Relaxed structures: Mg2Pb4S5Se

In Mg2Pb4S5Se, one S atom in 20 (site 3 of 5) was replaced by F or Te. All runs used one cell of 48 atoms, in which the atoms and the lattice relaxed.

Mg2Pb4S5Se (Pmm2), relaxed in r2SCAN:
{"group": "Pmm2", "cell": {"a": 3.993, "b": 5.892, "c": 12.404}, "sites": [["Mg", "1a", 0, 0, 0.0087], ["Mg", "1d", 0.5, 0.5, 0.4986], ["Pb", "1a", 0, 0, 0.3338], ["Pb", "1a", 0, 0, 0.6626], ["Pb", "1d", 0.5, 0.5, 0.1664], ["Pb", "1d", 0.5, 0.5, 0.8308], ["S", "1b", 0, 0.5, 0.0014], ["S", "1b", 0, 0.5, 0.3592], ["S", "1b", 0, 0.5, 0.6406], ["S", "1c", 0.5, 0, 0.1434], ["S", "1c", 0.5, 0, 0.4972], ["Se", "1c", 0.5, 0, 0.8573]]}

F substituting for S (site 3 of 5) in Mg2Pb4S5Se (Pmm2), 1 in 20, relaxed in r2SCAN:
{"group": "Fmm2", "cell": {"a": 11.805, "b": 15.702, "c": 25.008}, "sites": [["F", "4a", 0, 0, 0.3861], ["Mg", "8b", 0.25, 0.25, 0.3753], ["Mg", "8c", 0, 0.1246, 0.119], ["Mg", "8c", 0, 0.1255, 0.6217], ["Mg", "8d", 0.2233, 0, 0.8754], ["Pb", "8b", 0.25, 0.25, 0.0415], ["Pb", "8b", 0.25, 0.25, 0.2097], ["Pb", "8c", 0, 0.1155, 0.2959], ["Pb", "8c", 0, 0.118, 0.4553], ["Pb", "8c", 0, 0.1291, 0.959], ["Pb", "8c", 0, 0.1295, 0.7921], ["Pb", "8d", 0.2473, 0, 0.5417], ["Pb", "8d", 0.2489, 0, 0.2091], ["S", "4a", 0, 0, 0.0506], ["S", "4a", 0, 0, 0.5561], ["S", "4a", 0, 0, 0.8756], ["S", "8c", 0, 0.2436, 0.3757], ["S", "8c", 0, 0.2487, 0.5532], ["S", "16e", 0.2451, 0.1258, 0.6242], ["S", "16e", 0.2495, 0.1238, 0.944], ["S", "16e", 0.2497, 0.1237, 0.8057], ["Se", "4a", 0, 0, 0.1917], ["Se", "4a", 0, 0, 0.6988], ["Se", "8c", 0, 0.2434, 0.1981]]}

F substituting for S (site 3 of 5) in Mg2Pb4S5Se (Pmm2), 1 in 20, relaxed in PBEsol:
{"group": "Fmm2", "cell": {"a": 11.705, "b": 15.658, "c": 24.572}, "sites": [["F", "4a", 0, 0, 0.3831], ["Mg", "8b", 0.25, 0.25, 0.3754], ["Mg", "8c", 0, 0.1252, 0.1188], ["Mg", "8c", 0, 0.1257, 0.6216], ["Mg", "8d", 0.2255, 0, 0.8755], ["Pb", "8b", 0.25, 0.25, 0.0405], ["Pb", "8b", 0.25, 0.25, 0.2104], ["Pb", "8c", 0, 0.1164, 0.2958], ["Pb", "8c", 0, 0.118, 0.456], ["Pb", "8c", 0, 0.1283, 0.9592], ["Pb", "8c", 0, 0.1285, 0.7921], ["Pb", "8d", 0.248, 0, 0.5415], ["Pb", "8d", 0.249, 0, 0.2094], ["S", "4a", 0, 0, 0.0502], ["S", "4a", 0, 0, 0.5544], ["S", "4a", 0, 0, 0.8758], ["S", "8c", 0, 0.245, 0.3757], ["S", "8c", 0, 0.2471, 0.5514], ["S", "16e", 0.2461, 0.1261, 0.6246], ["S", "16e", 0.2497, 0.1238, 0.9451], ["S", "16e", 0.2499, 0.1237, 0.8053], ["Se", "4a", 0, 0, 0.1929], ["Se", "4a", 0, 0, 0.6983], ["Se", "8c", 0, 0.2425, 0.1994]]}

F substituting for S (site 3 of 5) in Mg2Pb4S5Se (Pmm2), 1 in 20, relaxed in HSE06:
{"group": "Fmm2", "cell": {"a": 11.776, "b": 15.72, "c": 24.983}, "sites": [["F", "4a", 0, 0, 0.3907], ["Mg", "8b", 0.25, 0.25, 0.375], ["Mg", "8c", 0, 0.124, 0.1191], ["Mg", "8c", 0, 0.1245, 0.6205], ["Mg", "8d", 0.2242, 0, 0.8755], ["Pb", "8b", 0.25, 0.25, 0.042], ["Pb", "8b", 0.25, 0.25, 0.2091], ["Pb", "8c", 0, 0.1187, 0.2946], ["Pb", "8c", 0, 0.1201, 0.4552], ["Pb", "8c", 0, 0.1282, 0.7925], ["Pb", "8c", 0, 0.1284, 0.9584], ["Pb", "8d", 0.2478, 0, 0.5417], ["Pb", "8d", 0.2498, 0, 0.2084], ["S", "4a", 0, 0, 0.0508], ["S", "4a", 0, 0, 0.5535], ["S", "4a", 0, 0, 0.8761], ["S", "8c", 0, 0.2453, 0.3748], ["S", "8c", 0, 0.2496, 0.5542], ["S", "16e", 0.2418, 0.1258, 0.6243], ["S", "16e", 0.2495, 0.1239, 0.9441], ["S", "16e", 0.2497, 0.1236, 0.8057], ["Se", "4a", 0, 0, 0.1921], ["Se", "4a", 0, 0, 0.6976], ["Se", "8c", 0, 0.2408, 0.2002]]}

Te substituting for S (site 3 of 5) in Mg2Pb4S5Se (Pmm2), 1 in 20, relaxed in r2SCAN:
{"group": "Fmm2", "cell": {"a": 11.798, "b": 16.081, "c": 24.916}, "sites": [["Mg", "8b", 0.25, 0.25, 0.3758], ["Mg", "8c", 0, 0.1232, 0.6203], ["Mg", "8c", 0, 0.1233, 0.121], ["Mg", "8d", 0.2387, 0, 0.8759], ["Pb", "8b", 0.25, 0.25, 0.0429], ["Pb", "8b", 0.25, 0.25, 0.2089], ["Pb", "8c", 0, 0.1255, 0.9586], ["Pb", "8c", 0, 0.1255, 0.7931], ["Pb", "8c", 0, 0.1326, 0.2896], ["Pb", "8c", 0, 0.1328, 0.462], ["Pb", "8d", 0.2494, 0, 0.0415], ["Pb", "8d", 0.2496, 0, 0.7103], ["S", "4a", 0, 0, 0.0539], ["S", "4a", 0, 0, 0.5527], ["S", "4a", 0, 0, 0.8762], ["S", "8c", 0, 0.2475, 0.0549], ["S", "8c", 0, 0.2486, 0.8766], ["S", "16e", 0.2485, 0.1262, 0.9459], ["S", "16e", 0.2486, 0.1263, 0.8039], ["S", "16e", 0.2495, 0.124, 0.1242], ["Se", "4a", 0, 0, 0.1977], ["Se", "4a", 0, 0, 0.6964], ["Se", "8c", 0, 0.2468, 0.6942], ["Te", "4a", 0, 0, 0.376]]}

Te substituting for S (site 3 of 5) in Mg2Pb4S5Se (Pmm2), 1 in 20, relaxed in PBEsol:
{"group": "Fmm2", "cell": {"a": 11.679, "b": 15.996, "c": 24.571}, "sites": [["Mg", "8b", 0.25, 0.25, 0.3758], ["Mg", "8c", 0, 0.1229, 0.6199], ["Mg", "8c", 0, 0.123, 0.1211], ["Mg", "8d", 0.238, 0, 0.8758], ["Pb", "8b", 0.25, 0.25, 0.0425], ["Pb", "8b", 0.25, 0.25, 0.2093], ["Pb", "8c", 0, 0.1254, 0.9592], ["Pb", "8c", 0, 0.1256, 0.7927], ["Pb", "8c", 0, 0.1328, 0.4625], ["Pb", "8c", 0, 0.1329, 0.2893], ["Pb", "8d", 0.2495, 0, 0.0408], ["Pb", "8d", 0.2496, 0, 0.7108], ["S", "4a", 0, 0, 0.0528], ["S", "4a", 0, 0, 0.5515], ["S", "4a", 0, 0, 0.8763], ["S", "8c", 0, 0.2471, 0.0543], ["S", "8c", 0, 0.2488, 0.8765], ["S", "16e", 0.2488, 0.1261, 0.9467], ["S", "16e", 0.2488, 0.1262, 0.8036], ["S", "16e", 0.2496, 0.1239, 0.1245], ["Se", "4a", 0, 0, 0.1981], ["Se", "4a", 0, 0, 0.6968], ["Se", "8c", 0, 0.2464, 0.6943], ["Te", "4a", 0, 0, 0.3759]]}

Te substituting for S (site 3 of 5) in Mg2Pb4S5Se (Pmm2), 1 in 20, relaxed in HSE06:
{"group": "Fmm2", "cell": {"a": 11.763, "b": 16.084, "c": 24.862}, "sites": [["Mg", "8b", 0.25, 0.25, 0.3758], ["Mg", "8c", 0, 0.1232, 0.6202], ["Mg", "8c", 0, 0.1233, 0.1209], ["Mg", "8d", 0.239, 0, 0.8758], ["Pb", "8b", 0.25, 0.25, 0.0431], ["Pb", "8b", 0.25, 0.25, 0.2084], ["Pb", "8c", 0, 0.1255, 0.9581], ["Pb", "8c", 0, 0.1255, 0.7935], ["Pb", "8c", 0, 0.1325, 0.29], ["Pb", "8c", 0, 0.1329, 0.4616], ["Pb", "8d", 0.2494, 0, 0.0419], ["Pb", "8d", 0.2496, 0, 0.7097], ["S", "4a", 0, 0, 0.0538], ["S", "4a", 0, 0, 0.5528], ["S", "4a", 0, 0, 0.8763], ["S", "8c", 0, 0.2476, 0.0548], ["S", "8c", 0, 0.2487, 0.8767], ["S", "16e", 0.2486, 0.1262, 0.946], ["S", "16e", 0.2487, 0.1263, 0.8038], ["S", "16e", 0.2493, 0.1241, 0.1242], ["Se", "4a", 0, 0, 0.198], ["Se", "4a", 0, 0, 0.6968], ["Se", "8c", 0, 0.2467, 0.6945], ["Te", "4a", 0, 0, 0.376]]}
